Relaxed structures: Hg3Zn5S5Se3

One point defect at a time was put into Hg3Zn5S5Se3: Se vacancy (next to 4 Zn); Hg vacancy (site 3 of 3); Se interstitial. The perfect cell has 48 atoms. Its lattice was held, and the atoms relaxed.

Hg3Zn5S5Se3 (P3m1), relaxed in r2SCAN+D4:
{"group": "P3m1", "cell": {"a": 3.971, "c": 26.629}, "sites": [["Hg", "1a", 0, 0, 0.2469], ["Hg", "1b", "1/3", "2/3", 0.0008], ["Hg", "1c", "2/3", "1/3", 0.3924], ["S", "1b", "1/3", "2/3", 0.0948], ["S", "1b", "1/3", "2/3", 0.5997], ["S", "1c", "2/3", "1/3", 0.2071], ["S", "1c", "2/3", "1/3", 0.4865], ["S", "1c", "2/3", "1/3", 0.8364], ["Se", "1a", 0, 0, 0.3449], ["Se", "1a", 0, 0, 0.7172], ["Se", "1a", 0, 0, 0.9535], ["Zn", "1a", 0, 0, 0.6258], ["Zn", "1a", 0, 0, 0.8624], ["Zn", "1b", "1/3", "2/3", 0.5124], ["Zn", "1c", "2/3", "1/3", 0.1203], ["Zn", "1c", "2/3", "1/3", 0.7493]]}

A neutral Se vacancy (next to 4 Zn) in Hg3Zn5S5Se3 (P3m1), 48-atom cell, relaxed in r2SCAN:
47
Lattice="5.9836 -3.4546 0 5.9836 3.4546 0 0 0 26.6905" pbc="T T T"
S 6.035 -1.176 2.472
S 4.035 2.271 2.472
S 8.026 2.274 2.495
Zn 4.041 -2.333 3.194
Zn 2.038 1.129 3.198
Zn 6.022 1.124 3.199
S 4.033 -2.325 5.511
S 2.018 1.135 5.516
S 6 1.138 5.517
Hg 4.013 -0.033 6.602
Hg 8.016 -0.008 6.582
Hg 6.033 3.424 6.631
Se 5.828 -3.365 9.236
Se 7.859 0.05 9.209
Se 3.885 0.077 9.221
Hg 7.842 -2.254 10.501
Hg 5.883 1.245 10.5
Hg 9.778 1.259 10.53
S 7.844 -2.222 13.019
S 5.846 1.225 13.018
S 9.798 1.25 13.041
Zn 5.839 -1.098 13.72
Zn 9.853 -1.055 13.72
Zn 7.782 2.415 13.813
S 5.811 -1.075 16.043
S 9.819 -1.042 16.043
S 7.739 2.44 16.16
Zn 3.827 0.115 16.627
Zn 7.797 0.08 16.626
Zn 11.658 0.177 17.256
Se 4.001 -0.083 19.081
Se 8.056 0.031 19.081
Zn 10.572 0.805 19.492
Zn 6.007 0.749 20.06
Zn 2.355 1.332 20.061
S 10.167 1.038 22.031
S 2.119 1.073 22.298
S 6.113 1.082 22.297
Zn 4.13 -0.174 22.925
Zn 8.199 -0.036 22.925
Zn 6.049 3.416 22.971
Se 4.078 -0.068 25.363
Se 8.081 -0.043 25.363
Se 6.095 3.389 25.399
Hg 6.068 -1.203 26.645
Hg 4.075 2.255 26.645
Hg 2.113 -1.221 26.685

A neutral Se vacancy (next to 4 Zn) in Hg3Zn5S5Se3 (P3m1), 48-atom cell, relaxed in PBEsol:
47
Lattice="5.9444 -3.432 0 5.9444 3.432 0 0 0 26.5039" pbc="T T T"
S 5.999 -1.171 2.456
S 4.012 2.253 2.456
S 7.978 2.256 2.479
Zn 2.028 1.118 3.175
Zn 5.988 1.114 3.175
Zn 9.962 1.111 3.17
S 4.003 -2.311 5.482
S 1.999 1.135 5.487
S 5.955 1.131 5.487
Hg 3.974 -0.03 6.544
Hg 7.954 0.002 6.536
Hg 5.987 3.406 6.576
Se 7.803 0.046 9.149
Se 3.862 0.085 9.155
Se 11.72 0.097 9.171
Hg 7.78 -2.246 10.425
Hg 5.841 1.249 10.425
Hg 3.753 -2.167 10.456
S 7.802 -2.211 12.925
S 5.816 1.212 12.925
S 9.741 1.239 12.949
Zn 5.81 -1.094 13.621
Zn 9.796 -1.053 13.621
Zn 1.796 -1.038 13.71
S 5.779 -1.079 15.939
S 9.768 -1.035 15.939
S 7.689 2.424 16.051
Zn 3.808 0.112 16.517
Zn 7.751 0.077 16.517
Zn 5.665 -3.271 17.116
Se 3.973 -0.106 18.952
Se 8.022 0.044 18.952
Zn 10.529 0.784 19.371
Zn 5.965 0.786 19.904
Zn 2.302 1.304 19.905
S 10.105 1.029 21.873
S 2.104 1.06 22.147
S 6.077 1.078 22.146
Zn 4.107 -0.173 22.753
Zn 8.146 -0.04 22.753
Zn 6.014 3.391 22.817
Se 4.042 -0.063 25.187
Se 8.019 -0.039 25.187
Se 6.047 3.372 25.237
Hg 6.018 -1.183 26.461
Hg 4.033 2.242 26.46
Hg 8.036 2.223 26.499

A neutral Se vacancy (next to 4 Zn) in Hg3Zn5S5Se3 (P3m1), 48-atom cell, relaxed in r2SCAN+D4:
47
Lattice="5.9561 -3.4388 0 5.9561 3.4388 0 0 0 26.6292" pbc="T T T"
S 6.011 -1.172 2.463
S 4.02 2.257 2.463
S 7.995 2.26 2.486
Zn 4.028 -2.326 3.183
Zn 2.032 1.12 3.188
Zn 6 1.117 3.188
S 4.035 -2.326 5.494
S 2.019 1.122 5.5
S 5.987 1.128 5.5
Hg 4.012 -0.043 6.583
Hg 8.001 -0.014 6.568
Hg 6.028 3.396 6.635
Se 3.855 0.084 9.194
Se 7.807 0.057 9.184
Se 11.74 0.099 9.223
Hg 7.793 -2.234 10.486
Hg 5.836 1.246 10.488
Hg 9.706 1.266 10.519
S 3.795 -2.192 13.021
S 7.81 -2.21 12.997
S 5.819 1.218 12.998
Zn 5.813 -1.094 13.699
Zn 9.809 -1.049 13.7
Zn 1.789 -1.033 13.788
S 5.787 -1.079 16.017
S 9.784 -1.034 16.017
S 1.744 -1.007 16.129
Zn 3.812 0.114 16.596
Zn 7.763 0.08 16.596
Zn 11.626 0.165 17.23
Se 3.974 -0.089 19.039
Se 8.019 0.041 19.039
Zn 10.537 0.792 19.468
Zn 5.97 0.796 19.991
Zn 2.295 1.308 19.992
S 10.119 1.034 21.972
S 2.097 1.067 22.233
S 6.08 1.087 22.233
Zn 4.105 -0.167 22.855
Zn 8.152 -0.035 22.854
Zn 6.019 3.401 22.921
Se 4.061 -0.07 25.288
Se 8.047 -0.045 25.287
Se 6.069 3.372 25.34
Hg 6.045 -1.194 26.583
Hg 4.055 2.238 26.583
Hg 8.069 2.217 26.623

A neutral Hg vacancy (site 3 of 3) in Hg3Zn5S5Se3 (P3m1), 48-atom cell, spin-polarized, relaxed in r2SCAN:
{"group": "P31m", "cell": {"a": 6.909, "c": 26.691}, "sites": [["Hg", "2b", "1/3", "2/3", 0.3872], ["Hg", "3c", 0, 0.3309, 0.255], ["Hg", "3c", 0, 0.6642, 0.0033], ["S", "1a", 0, 0, 0.2093], ["S", "1a", 0, 0, 0.4787], ["S", "1a", 0, 0, 0.8358], ["S", "2b", "1/3", "2/3", 0.2123], ["S", "2b", "1/3", "2/3", 0.4829], ["S", "2b", "1/3", "2/3", 0.8358], ["S", "3c", 0, 0.6654, 0.0971], ["S", "3c", 0, 0.666, 0.5964], ["Se", "3c", 0, 0.2776, 0.3506], ["Se", "3c", 0, 0.3318, 0.9545], ["Se", "3c", 0, 0.3333, 0.7153], ["Zn", "1a", 0, 0, 0.1238], ["Zn", "1a", 0, 0, 0.7466], ["Zn", "2b", "1/3", "2/3", 0.1257], ["Zn", "2b", "1/3", "2/3", 0.7465], ["Zn", "3c", 0, 0.3327, 0.6213], ["Zn", "3c", 0, 0.3333, 0.8608], ["Zn", "3c", 0, 0.681, 0.507]]}

A neutral Hg vacancy (site 3 of 3) in Hg3Zn5S5Se3 (P3m1), 48-atom cell, spin-polarized, relaxed in PBEsol:
{"group": "P31m", "cell": {"a": 6.864, "c": 26.504}, "sites": [["Hg", "2b", "1/3", "2/3", 0.3861], ["Hg", "3c", 0, 0.3292, 0.2551], ["Hg", "3c", 0, 0.664, 0.0038], ["S", "1a", 0, 0, 0.2096], ["S", "1a", 0, 0, 0.4772], ["S", "1a", 0, 0, 0.836], ["S", "2b", "1/3", "2/3", 0.2135], ["S", "2b", "1/3", "2/3", 0.4821], ["S", "2b", "1/3", "2/3", 0.8361], ["S", "3c", 0, 0.665, 0.0976], ["S", "3c", 0, 0.6661, 0.5958], ["Se", "3c", 0, 0.2714, 0.351], ["Se", "3c", 0, 0.3315, 0.955], ["Se", "3c", 0, 0.3333, 0.715], ["Zn", "1a", 0, 0, 0.1237], ["Zn", "1a", 0, 0, 0.7466], ["Zn", "2b", "1/3", "2/3", 0.1264], ["Zn", "2b", "1/3", "2/3", 0.7467], ["Zn", "3c", 0, 0.3328, 0.6208], ["Zn", "3c", 0, 0.3333, 0.8611], ["Zn", "3c", 0, 0.6805, 0.5061]]}

A neutral Hg vacancy (site 3 of 3) in Hg3Zn5S5Se3 (P3m1), 48-atom cell, spin-polarized, relaxed in r2SCAN+D4:
{"group": "P31m", "cell": {"a": 6.878, "c": 26.629}, "sites": [["Hg", "2b", "1/3", "2/3", 0.6127], ["Hg", "3c", 0, 0.3358, 0.9965], ["Hg", "3c", 0, 0.6694, 0.7446], ["S", "1a", 0, 0, 0.1644], ["S", "1a", 0, 0, 0.522], ["S", "1a", 0, 0, 0.7906], ["S", "2b", "1/3", "2/3", 0.1643], ["S", "2b", "1/3", "2/3", 0.5171], ["S", "2b", "1/3", "2/3", 0.7875], ["S", "3c", 0, 0.3338, 0.4038], ["S", "3c", 0, 0.3347, 0.9027], ["Se", "3c", 0, 0.6667, 0.2849], ["Se", "3c", 0, 0.6683, 0.0457], ["Se", "3c", 0, 0.7245, 0.649], ["Zn", "1a", 0, 0, 0.2535], ["Zn", "1a", 0, 0, 0.8762], ["Zn", "2b", "1/3", "2/3", 0.2535], ["Zn", "2b", "1/3", "2/3", 0.8741], ["Zn", "3c", 0, 0.3188, 0.4932], ["Zn", "3c", 0, 0.6667, 0.1393], ["Zn", "3c", 0, 0.6672, 0.3788]]}

A neutral Se interstitial in Hg3Zn5S5Se3 (P3m1), 48-atom cell, relaxed in r2SCAN:
49
Lattice="5.9836 -3.4546 0 5.9836 3.4546 0 0 0 26.6905" pbc="T T T"
S 6.037 -1.56 2.334
S 7.985 1.941 2.437
S 4.013 1.963 2.415
Zn 5.982 0.708 3.003
Zn 10.014 0.835 3.042
Zn 2.047 0.799 3.07
S 5.855 0.399 5.263
S 9.947 0.65 5.344
S 2.15 0.514 5.405
Hg 5.988 2.758 5.759
Hg 7.941 -0.81 6.457
Hg 4.031 -0.842 6.865
Se 7.634 1.066 8.093
Se 5.552 -3.122 9.12
Se 4.314 0.445 9.116
Hg 7.903 -2.336 9.467
Se 7.919 0.304 10.293
Hg 4.109 -1.492 10.812
Hg 5.896 2.169 11.01
S 7.984 -2.042 12.937
S 4.013 -1.989 13.227
S 5.958 1.458 13.311
Zn 6.101 -0.957 13.793
Zn 9.837 -0.914 13.813
Zn 2.024 -0.743 13.845
S 2.001 -0.918 16.148
S 6.002 -0.922 16.116
S 9.954 -0.916 16.13
Zn 5.981 -3.229 16.774
Zn 4 0.225 16.774
Zn 7.977 0.223 16.797
Se 5.985 -3.346 19.202
Se 3.997 0.11 19.201
Se 7.982 0.112 19.218
Zn 3.997 -2.2 20.021
Zn 7.983 -2.207 20.015
Zn 5.985 1.251 20.021
S 4 -2.295 22.333
S 7.984 -2.299 22.331
S 5.987 1.15 22.331
Zn 0.009 -0.002 22.971
Zn 3.991 0.003 22.99
Zn 7.989 0.004 22.972
Se 3.98 -0.121 25.408
Se 7.994 -0.094 25.389
Se 5.982 3.271 25.381
Hg 6.004 -1.315 26.514
Hg 3.959 2.184 26.628
Hg 7.982 2.195 26.655

A neutral Se interstitial in Hg3Zn5S5Se3 (P3m1), 48-atom cell, relaxed in PBEsol:
49
Lattice="5.9444 -3.432 0 5.9444 3.432 0 0 0 26.5039" pbc="T T T"
S 6 -1.557 2.345
S 3.985 1.934 2.408
S 7.937 1.909 2.437
Zn 5.945 0.705 3.006
Zn 9.955 0.804 3.039
Zn 2.032 0.77 3.067
S 5.748 0.356 5.254
S 9.885 0.59 5.329
S 2.135 0.474 5.39
Hg 5.968 2.7 5.788
Hg 7.85 -0.791 6.346
Hg 3.931 -0.898 6.866
Se 7.535 1.074 8.01
Se 5.533 -3.106 9.009
Se 4.317 0.446 9.058
Hg 7.873 -2.289 9.404
Se 7.872 0.31 10.216
Hg 4.1 -1.519 10.71
Hg 5.867 2.139 10.903
S 7.936 -1.971 12.805
S 3.99 -1.931 13.127
S 5.924 1.498 13.216
Zn 6.067 -0.896 13.676
Zn 9.776 -0.853 13.698
Zn 2.014 -0.686 13.718
S 1.992 -0.874 16.017
S 5.966 -0.88 15.992
S 9.893 -0.875 16.007
Zn 5.945 -3.172 16.64
Zn 3.978 0.259 16.641
Zn 7.928 0.261 16.664
Se 5.95 -3.303 19.061
Se 3.974 0.129 19.06
Se 7.933 0.133 19.078
Zn 3.975 -2.166 19.881
Zn 7.934 -2.172 19.874
Zn 5.948 1.263 19.881
S 3.977 -2.272 22.185
S 7.936 -2.275 22.182
S 5.95 1.152 22.183
Zn 5.957 -3.423 22.814
Zn 3.969 0.012 22.834
Zn 7.939 0.014 22.814
Se 3.961 -0.185 25.242
Se 7.936 -0.154 25.221
Se 5.945 3.192 25.214
Hg 5.967 -1.381 26.361
Hg 3.932 2.096 26.446
Hg 7.932 2.106 26.479

A neutral Se interstitial in Hg3Zn5S5Se3 (P3m1), 48-atom cell, relaxed in r2SCAN+D4:
49
Lattice="5.9561 -3.4388 0 5.9561 3.4388 0 0 0 26.6292" pbc="T T T"
S 6.014 -1.559 2.333
S 3.999 1.948 2.418
S 7.953 1.926 2.443
Zn 5.959 0.702 3.001
Zn 9.975 0.825 3.042
Zn 2.04 0.792 3.075
S 5.833 0.383 5.256
S 9.902 0.639 5.339
S 2.147 0.502 5.403
Hg 5.962 2.735 5.773
Hg 7.911 -0.811 6.455
Hg 4.023 -0.843 6.861
Se 7.603 1.07 8.084
Se 5.512 -3.097 9.079
Se 4.301 0.46 9.096
Hg 7.862 -2.317 9.43
Se 7.877 0.308 10.283
Hg 4.089 -1.464 10.792
Hg 5.859 2.18 10.981
S 7.946 -2.04 12.887
S 3.993 -1.985 13.195
S 5.928 1.449 13.273
Zn 6.075 -0.954 13.751
Zn 9.787 -0.915 13.773
Zn 2.01 -0.745 13.806
S 1.99 -0.915 16.104
S 5.975 -0.919 16.07
S 9.906 -0.914 16.084
Zn 5.951 -3.215 16.728
Zn 3.982 0.222 16.728
Zn 7.939 0.222 16.753
Se 3.978 0.107 19.149
Se 5.957 -3.332 19.15
Se 7.945 0.11 19.168
Zn 3.979 -2.191 19.973
Zn 7.946 -2.198 19.966
Zn 5.957 1.244 19.973
S 3.982 -2.284 22.279
S 7.948 -2.288 22.276
S 5.959 1.144 22.277
Zn 0.01 -0.002 22.916
Zn 3.972 0.004 22.937
Zn 7.953 0.004 22.918
Se 3.96 -0.116 25.349
Se 7.956 -0.087 25.328
Se 5.954 3.255 25.32
Hg 5.975 -1.307 26.459
Hg 3.936 2.181 26.579
Hg 7.945 2.193 26.609
